Computed properties of TaHg3 (P-6m2)

TaHg3 was built from TaAu3 (P-6m2) by replacing Au by Hg.

We optimised the atoms and lattice with plane-wave PBEsol in our DFT code, keeping the symmetry. For comparison we relaxed it with the hybrid HSE06 (our DFT code), the machine-learned potential PET-OMat-S and r2SCAN (our DFT code).

Computing times, on virtual CPUs of a shared AMD EPYC server
Method | k-points | One run
PBEsol (our DFT code) | 14×14×4 | 25 s on 1 CPU
TM (VASP) | 14×14×4 | not given
r2SCAN (our DFT code) | 14×14×4 | 23 s on 1 CPU
HSE06 (our DFT code) | 11×11×3 | 33 s on 4 CPUs
RPA@r2SCAN (VASP) | n/a | not given
PET-OMat-S | n/a | under 1 s on 1 CPU
One run is the wall time to compute the 4-atom cell from scratch, at fixed geometry with those k-points, plus any analysis of its bands, orbitals and charges, which differs between methods. The RPA's time for a cell covers about twenty starts of its program, on the primitive cell and several k-meshes, which count as one run.

A machine-learned potential finds that this structure, once disturbed, distorts and gains at least 19 meV per atom. HSE06 tends to make a metal's bands too wide and its moments too large, so a GGA is often nearer to measurement. The density of states is a broadened average over interpolated bands, and can be 20% or more from the value at the Fermi level itself.

The crystal is hexagonal (P-6m2). Its primitive cell in JSON:
{"lattice_angstrom": [[3.0838, 0.0, 0.0], [-1.5419, 2.6707, 0.0], [0.0, 0.0, 9.6471]], "species": ["Ta", "Hg", "Hg", "Hg"], "fractional": [[0.0, 0.0, 0.0], [0.0, 0.0, 0.5], [0.3333, 0.6667, 0.2422], [0.3333, 0.6667, 0.7578]]}

Property | PBEsol | HSE06 | PET-OMat-S | r2SCAN
Formation energy (eV/atom) | 0.211 | 0.254 | 0.352 | 0.307
Volume per atom (Å³) | 19.86 | 20.44 | 21.48 | 20.51
Bulk modulus (GPa) | 112 | 102 | n/a | n/a
Density of states at E_F (states/eV per atom) | 0.56 | 0.43 | n/a | 0.53
Shear modulus (GPa) | 32 | 38 | n/a | n/a
Debye temperature from elasticity (K) | 173 | 189 | n/a | n/a
Highest phonon at Γ (cm⁻¹) | 156 | 157 | 140 | 152

It has no band gap in PBEsol, and the states at the Fermi level are mainly Ta d. It has none in HSE06 either.

At 0 K, PBEsol finds no imaginary vibration at the zone centre, though local-orbital PBEsol in the program SIESTA finds a vibration that is very soft or unstable. In PBEsol it is unstable against its elements. The RPA's numerical error is about 5 meV per atom in a crystal with a clear gap and 15 in one without, or at times three times that, so it doesn't resolve smaller differences. In RPA@r2SCAN (VASP), at the PBEsol geometry and so with some strain energy, this crystal's formation energy from the elements is 0.257 eV/atom.